Crystal record: BiSb3Se3Te3 (Pm)

The starting structure is that of Sb2Te3 (R-3m), with 1/2 of the Te replaced by Se and 1/4 of the Sb replaced by Bi in one ordered arrangement.

Method
The geometry is from PBE+D3(BJ) (our DFT code, 420 eV cutoff) under symmetry constraints. Values from the machine-learned potential PET-OMat-S+D3(BJ) follow a separate relaxation.

Computing times, on virtual CPUs of a shared Intel Xeon (Granite Rapids) server
Method | k-points | One run
PBE+D3(BJ) (our DFT code) | 4×6×3 | 1.7 min on 2 CPUs
r2SCAN+D3(BJ) (our DFT code) | 4×6×3 | 3.9 min on 1 CPU
HSE06@PBE (GPAW) | 2×3×2 | not given
PET-OMat-S+D3(BJ) | n/a | under 1 s on 1 CPU
One run is the wall time to compute the 10-atom cell from scratch, at fixed geometry with those k-points, plus any analysis of its bands, orbitals and charges, which differs between methods.

Spin-orbit coupling is left out of the properties listed below, though the crystal holds Bi and Te.

Structure
The crystal is monoclinic (Pm). Its primitive cell in POSCAR format:
BiSb3Se3Te3
1.0
7.2255 0 0.0091
0 4.1773 0
-2.3951 0 9.7026
Se Sb Te Bi
3 3 3 1
Direct
0.7843 0 0.3663
0.285 0.5 0.3492
0.5072 0.5 0.0123
0.594 0 0.8084
0.4058 0 0.1959
0.8975 0.5 0.212
0.2141 0 0.6116
0.9978 0 0.0111
0.7023 0.5 0.6308
0.112 0.5 0.8024

Bi has 1 Se at 3.11 and 5 Te at 3.04 to 3.20 Å.

Stability
At 0 K, PET-OMat-S+D3(BJ) finds no imaginary vibration in a supercell of 80 atoms.

Properties
Method | Band gap (eV) | Formation energy (eV/atom) | Volume per atom (Å³) | Bulk modulus (GPa)
PBE+D3(BJ) | 0.23 | −0.212 | 29.29 | n/a
PET-OMat-S+D3(BJ) | n/a | −0.215 | 29.50 | 36

The PBE+D3(BJ) gap is so narrow that the bands may be crossed or inverted.